Relaxed structures: LaAgAuGa2

In LaAgAuGa2, every La atom was replaced by Ce, Nd or Sm. Each began in the structure of LaAgAuGa2, and the atoms and the lattice relaxed within its symmetry.

LaAgAuGa2 (P4/nmm), relaxed in PBEsol (VASP):
{"group": "P4/nmm", "origin": 2, "cell": {"a": 4.422, "c": 10.445}, "sites": [["Ag", "2c", 0.25, 0.25, 0.3706], ["Au", "2a", 0.25, 0.75, 0], ["Ga", "2b", 0.25, 0.75, 0.5], ["Ga", "2c", 0.25, 0.25, 0.1313], ["La", "2c", 0.25, 0.25, 0.7525]]}

LaAgAuGa2 (P4/nmm), relaxed in rVV10+U (our DFT code):
{"group": "P4/nmm", "origin": 2, "cell": {"a": 4.556, "c": 10.608}, "sites": [["Ag", "2c", 0.25, 0.25, 0.3702], ["Au", "2a", 0.25, 0.75, 0], ["Ga", "2b", 0.25, 0.75, 0.5], ["Ga", "2c", 0.25, 0.25, 0.1306], ["La", "2c", 0.25, 0.25, 0.7529]]}

CeAgAuGa2 (P4/nmm), spin-polarized, relaxed in r2SCAN (VASP) (doubtful):
{"group": "P4/nmm", "origin": 2, "cell": {"a": 4.443, "c": 10.455}, "sites": [["Ag", "2c", 0.25, 0.25, 0.3698], ["Au", "2a", 0.25, 0.75, 0], ["Ce", "2c", 0.25, 0.25, 0.7519], ["Ga", "2b", 0.25, 0.75, 0.5], ["Ga", "2c", 0.25, 0.25, 0.1301]]}

SmAgAuGa2 (P4/nmm), spin-polarized, relaxed in rVV10+U (our DFT code):
{"group": "P4/nmm", "origin": 2, "cell": {"a": 4.55, "c": 10.868}, "sites": [["Ag", "2c", 0.25, 0.25, 0.3659], ["Au", "2a", 0.25, 0.75, 0], ["Ga", "2b", 0.25, 0.75, 0.5], ["Ga", "2c", 0.25, 0.25, 0.127], ["Sm", "2c", 0.25, 0.25, 0.753]]}

SmAgAuGa2 (P4/nmm), spin-polarized, relaxed in r2SCAN (VASP):
{"group": "P4/nmm", "origin": 2, "cell": {"a": 4.431, "c": 10.608}, "sites": [["Ag", "2c", 0.25, 0.25, 0.3676], ["Au", "2a", 0.25, 0.75, 0], ["Ga", "2b", 0.25, 0.75, 0.5], ["Ga", "2c", 0.25, 0.25, 0.1285], ["Sm", "2c", 0.25, 0.25, 0.7515]]}

SmAgAuGa2 (P4/nmm), spin-polarized, relaxed in HSE06 (our DFT code):
{"group": "P4/nmm", "origin": 2, "cell": {"a": 4.484, "c": 10.821}, "sites": [["Ag", "2c", 0.25, 0.25, 0.365], ["Au", "2a", 0.25, 0.75, 0], ["Ga", "2b", 0.25, 0.75, 0.5], ["Ga", "2c", 0.25, 0.25, 0.124], ["Sm", "2c", 0.25, 0.25, 0.7522]]}
